Computed properties of ZrGe2Si3N8 (Cc)

This crystal was modelled from Ge3Si3N8 (Cc; itself made from Si3N4 by substitution) by replacing 33.3% of the Ge by Sn in an ordered pattern, then replacing Sn by Zr.

How was it computed?
Structure relaxed by r2SCAN in our DFT code. Also run on that structure: G0W0@PBEsol (VASP). Relaxed separately: PBEsol (our DFT code).

Computing times, on virtual CPUs of a shared Intel Xeon server
Method | k-points | One run
r2SCAN (our DFT code) | 4×3×3 | 2.4 min on 2 CPUs
PBEsol (our DFT code) | 4×3×3 | 3.1 min on 1 CPU
DD-r2SCANH (VASP) | 2×2×2 | not given
HSE06 (VASP) | 3×2×2 | not given
G0W0@PBEsol (VASP) | 2×2×2 | not given
One run is the wall time to compute the 28-atom cell from scratch, at fixed geometry with those k-points, plus any analysis of its bands, orbitals and charges, which differs between methods. One run of DD-r2SCANH (VASP) leaves out the run for its permittivity. Semilocal runs correct the energies, forces and stresses of HSE06 (VASP) for a coarse k-mesh, and a single run's time leaves them out.

The G0W0@PBEsol gap is rough, as its basis and k-mesh aren't fully converged.

Where are the atoms?
The crystal is monoclinic, Cc (No. 9), with a = 8.055 Å, b = 14.230 Å, c = 5.930 Å, β = 91.5°. Its sites are N 4a (0.223, 0.1562, 0.937), 4a (0.124, 0.4780, 0.476), 4a (0.151, 0.1963, 0.496), 4a (0.008, 0.0009, 0.989), 4a (0.317, 0.0093, 0.233), 4a (0.482, 0.1488, 0.631), 4a (0.365, 0.6735, 0.233), 4a (0.339, 0.3469, 0.242); Si 4a (0.020, 0.4663, 0.203), 4a (0.216, 0.0368, 0.973), 4a (0.302, 0.2042, 0.698); Zr 4a (0.159, 0.2497, 0.180); Ge 4a (0.331, 0.4157, 0.499), 4a (0.465, 0.3746, 0.005).

What does the calculation predict?
Property | Method and value
Band gap (eV) | r2SCAN gives 3.46, G0W0@PBEsol gives 4.41, PBEsol gives 2.90
Formation energy (eV/atom) | r2SCAN gives −0.898, PBEsol gives −0.843
Volume per atom (Å³) | r2SCAN gives 12.13, PBEsol gives 12.17
Mean static permittivity | r2SCAN gives 9.4, PBEsol gives 10.1

In r2SCAN the valence edge is mainly N p.

What is known of its stability?
At 0 K, r2SCAN finds no imaginary vibration at the zone centre.